Relaxed structures: In

In pure In, every In atom was replaced by Sr, Ag, La or Pb. Each began in the structure of In, and the atoms and the lattice relaxed within its symmetry.

In (Im-3m), relaxed in LDA (GPAW):
{"group": "Im-3m", "cell": {"a": 3.667}, "sites": [["In", "2a", 0, 0, 0]]}

In (Im-3m), relaxed in LAK (VASP):
{"group": "Im-3m", "cell": {"a": 3.893}, "sites": [["In", "2a", 0, 0, 0]]}

Sr (Im-3m), relaxed in LDA (GPAW):
{"group": "Im-3m", "cell": {"a": 4.581}, "sites": [["Sr", "2a", 0, 0, 0]]}

Sr (Im-3m), relaxed in LAK (VASP):
{"group": "Im-3m", "cell": {"a": 4.83}, "sites": [["Sr", "2a", 0, 0, 0]]}

Ag (Im-3m), unstable to distortion according to a learned potential, relaxed in LAK (VASP):
{"group": "Im-3m", "cell": {"a": 3.394}, "sites": [["Ag", "2a", 0, 0, 0]]}

La (Im-3m), unstable to distortion according to a learned potential, relaxed in PBEsol (VASP):
{"group": "Im-3m", "cell": {"a": 4.109}, "sites": [["La", "2a", 0, 0, 0]]}

La (Im-3m), unstable to distortion according to a learned potential, relaxed in LDA (GPAW):
{"group": "Im-3m", "cell": {"a": 4.053}, "sites": [["La", "2a", 0, 0, 0]]}

La (Im-3m), unstable to distortion according to a learned potential, relaxed in LAK (VASP):
{"group": "Im-3m", "cell": {"a": 4.416}, "sites": [["La", "2a", 0, 0, 0]]}

La (Im-3m), unstable to distortion according to a learned potential, relaxed in WC (SIESTA):
{"group": "Im-3m", "cell": {"a": 4.136}, "sites": [["La", "2a", 0, 0, 0]]}

Pb (Im-3m), unstable to distortion according to a learned potential, relaxed in LDA (GPAW):
{"group": "Im-3m", "cell": {"a": 3.862}, "sites": [["Pb", "2a", 0, 0, 0]]}

Pb (Im-3m), unstable to distortion according to a learned potential, relaxed in LAK (VASP):
{"group": "Im-3m", "cell": {"a": 4.127}, "sites": [["Pb", "2a", 0, 0, 0]]}

Pb (Im-3m), unstable to distortion according to a learned potential, relaxed in WC (SIESTA):
{"group": "Im-3m", "cell": {"a": 3.952}, "sites": [["Pb", "2a", 0, 0, 0]]}
